Relaxed structures: Fe8Zn

In Fe8Zn, every Zn atom was replaced by Ag, Cd or Hg. Each began in the structure of Fe8Zn, and the atoms and the lattice relaxed within its symmetry.

Fe8Zn (I4/mmm), spin-polarized, relaxed in r2SCAN (VASP):
{"group": "I4/mmm", "cell": {"a": 8.535, "c": 2.939}, "sites": [["Fe", "8h", 0.1691, 0.1691, 0.5], ["Fe", "8i", 0, 0.3339, 0], ["Zn", "2a", 0, 0, 0]]}

Fe8Zn (I4/mmm), spin-polarized, relaxed in PBEsol (GPAW):
{"group": "I4/mmm", "cell": {"a": 8.469, "c": 2.831}, "sites": [["Fe", "8h", 0.1703, 0.1703, 0.5], ["Fe", "8i", 0, 0.3338, 0], ["Zn", "2a", 0, 0, 0]]}

Fe8Ag (I4/mmm), spin-polarized, relaxed in PBEsol (GPAW):
{"group": "I4/mmm", "cell": {"a": 8.579, "c": 2.926}, "sites": [["Ag", "2a", 0, 0, 0], ["Fe", "8h", 0.1753, 0.1753, 0.5], ["Fe", "8i", 0, 0.3361, 0]]}

Fe8Cd (I4/mmm), spin-polarized, relaxed in PBEsol (GPAW):
{"group": "I4/mmm", "cell": {"a": 8.65, "c": 2.904}, "sites": [["Cd", "2a", 0, 0, 0], ["Fe", "8h", 0.1767, 0.1767, 0.5], ["Fe", "8i", 0, 0.3373, 0]]}

Fe8Hg (I4/mmm), spin-polarized, relaxed in PBEsol (GPAW):
{"group": "I4/mmm", "cell": {"a": 8.634, "c": 2.961}, "sites": [["Fe", "8h", 0.1775, 0.1775, 0.5], ["Fe", "8i", 0, 0.3378, 0], ["Hg", "2a", 0, 0, 0]]}
